Relaxed structures: W3GaN

A uniaxial stress strained W3GaN along [001]. Positive strain is tensile. Indices refer to the conventional cell of the ordered crystal (Pm-3m). The atoms and the rest of the lattice relaxed, so that the only stress is the imposed one.

W3GaN (Pm-3m), -1.2% uniaxial strain along [001], relaxed in PBEsol (VASP):
{"group": "P4/mmm", "cell": {"a": 4.094, "c": 4.035}, "sites": [["Ga", "1a", 0, 0, 0], ["N", "1d", 0.5, 0.5, 0.5], ["W", "1c", 0.5, 0.5, 0], ["W", "2e", 0, 0.5, 0.5]]}

W3GaN (Pm-3m), -2.4% uniaxial strain along [001], relaxed in PBEsol (VASP):
{"group": "P4/mmm", "cell": {"a": 4.105, "c": 3.986}, "sites": [["Ga", "1a", 0, 0, 0], ["N", "1d", 0.5, 0.5, 0.5], ["W", "1c", 0.5, 0.5, 0], ["W", "2e", 0, 0.5, 0.5]]}

W3GaN (Pm-3m), -3.6% uniaxial strain along [001], relaxed in PBEsol (VASP):
{"group": "P4/mmm", "cell": {"a": 4.116, "c": 3.937}, "sites": [["Ga", "1a", 0, 0, 0], ["N", "1d", 0.5, 0.5, 0.5], ["W", "1c", 0.5, 0.5, 0], ["W", "2e", 0, 0.5, 0.5]]}

W3GaN (Pm-3m), -3.6% uniaxial strain along [001], other dimensions held, relaxed in PBEsol (VASP):
{"group": "P4/mmm", "cell": {"a": 4.084, "c": 3.937}, "sites": [["Ga", "1a", 0, 0, 0], ["N", "1d", 0.5, 0.5, 0.5], ["W", "1c", 0.5, 0.5, 0], ["W", "2e", 0, 0.5, 0.5]]}
